Computed properties of AuAsTe4 (C2/m)

The starting structure is a calculated one from the Alexandria database (agm003745303).

Our DFT code relaxed the cell in r2SCAN, with our DFT code's soft PAW datasets, plane waves to 500 eV, Gaussian smearing of 0.1 eV. A copy was also relaxed with the hybrid HSE06 (our DFT code), PBEsol (our DFT code) and the machine-learned potential PET-OMat-S.

Computing times, on virtual CPUs of a shared AMD EPYC server
Method | k-points | One run
r2SCAN (our DFT code) | 10×10×10 | 2.4 min on 2 CPUs
PBEsol (our DFT code) | 10×10×10 | 2.6 min on 1 CPU
r2SCAN+SOC (our DFT code) | 10×10×10 | 2 min on 8 CPUs
SCAN+rVV10 (VASP) | 10×10×10 | not given
HSE06 (our DFT code) | 8×8×8 | 67 s on 12 CPUs
PET-OMat-S | n/a | under 1 s on 1 CPU
One run is the wall time to compute the 6-atom cell from scratch, at fixed geometry with those k-points, plus any analysis of its bands, orbitals and charges, which differs between methods.

HSE06 tends to make a metal's bands too wide and its moments too large, so a GGA is often nearer to measurement. The density of states is a broadened average over interpolated bands, and can be 20% or more from the value at the Fermi level itself.

The crystal is monoclinic, C2/m (No. 12), with a = 12.799 Å, b = 4.237 Å, c = 7.190 Å, β = 123.8°. Its sites are As 2d (0, 1/2, 1/2); Te 4i (0.1473, 0, 0.473), 4i (0.3523, 0, 0.013); Au 2a (0, 0, 0).

At 0 K, r2SCAN finds no imaginary vibration at the zone centre, though HSE06 finds it unstable, with imaginary vibration at the zone centre (down to 33i cm⁻¹). In r2SCAN it is unstable against its elements.

Property | Method and value
Formation energy (eV/atom) | r2SCAN gives 0.024, HSE06 gives 0.055, PBEsol gives −0.034, PET-OMat-S gives −0.028
Volume per atom (Å³) | r2SCAN gives 26.99, HSE06 gives 26.43, PBEsol gives 26.07, PET-OMat-S gives 27.84
Bulk modulus (GPa) | PBEsol gives 71, PET-OMat-S gives 23
Density of states at E_F (states/eV per atom) | r2SCAN gives 0.48, HSE06 gives 0.47, PBEsol gives 0.48
Shear modulus (GPa) | PBEsol gives 24, PET-OMat-S gives 21
Debye temperature from elasticity (K) | PBEsol gives 191, PET-OMat-S gives 176

It has no band gap in r2SCAN, and the states at the Fermi level are mainly Te p. It has none in HSE06 either.